Relaxed structures: NiCu3

In NiCu3, every Ni atom was replaced by Co, Ru or Rh. Each began in the structure of NiCu3, and the atoms and the lattice relaxed within its symmetry.

NiCu3 (R-3m), relaxed in PBE (Quantum ESPRESSO):
{"group": "R-3m", "cell": {"a": 2.534, "c": 24.967}, "sites": [["Cu", "3a", 0, 0, 0], ["Cu", "6c", 0, 0, 0.2488], ["Ni", "3b", 0, 0, 0.5]]}

RhCu3 (R-3m), held on the lattice of NiCu3, relaxed in PBE (Quantum ESPRESSO):
{"group": "R-3m", "cell": {"a": 2.534, "c": 24.966}, "sites": [["Cu", "3a", 0, 0, 0], ["Cu", "6c", 0, 0, 0.2529], ["Rh", "3b", 0, 0, 0.5]]}
